Computed properties of Mo2CoAl (F-43m)

Mo2CoAl was built from Cr2CoAl (F-43m; itself made from Mn2CoGa by substitution) by replacing Cr by Mo.

We optimised the atoms and lattice with plane-wave PBE in Quantum ESPRESSO, keeping the symmetry. For comparison we relaxed it with the machine-learned potential MACE-MPA-0.

Computing times, on virtual CPUs of a shared server
Method | k-points | One run
PBE (Quantum ESPRESSO) | 11×11×11 | 66 s on 2 CPUs
MACE-MPA-0 | n/a | under 1 s on 1 CPU
One run is the wall time to compute the 4-atom cell from scratch, at fixed geometry with those k-points, plus any analysis of its bands, orbitals and charges, which differs between methods.

The density of states is a broadened average over interpolated bands, and can be 20% or more from the value at the Fermi level itself. The orbitals' densities at the program's own Fermi level add up to more than the PBE density of states. Two such values in three are over 10% too low, and some by half. The properties listed below are for a state with no moment on Co. The Fermi velocity is from interpolated bands, which at times puts it 10 to 20% too low.

The crystal is cubic (F-43m). Its primitive cell in fractional coordinates:
a, b, c = 4.304, 4.304, 4.304 Å; α, β, γ = 60°, 60°, 60°
Al 0.25 0.25 0.25
Mo 0 0 0
Mo 0.75 0.75 0.75
Co 0.5 0.5 0.5

Formation energy (eV/atom): PBE gives −0.025, MACE-MPA-0 gives −0.046
Volume per atom (Å³): PBE gives 14.10, MACE-MPA-0 gives 13.95
Bulk modulus (GPa): MACE-MPA-0 gives 227
Density of states at E_F (states/eV per atom): PBE gives 0.56
Mean Fermi velocity (10⁵ m/s): PBE gives 2.1

It has no band gap in PBE, and the states at the Fermi level are mainly Mo d and Co d.

At 0 K, MACE-MPA-0 finds no imaginary vibration in a supercell of 32 atoms.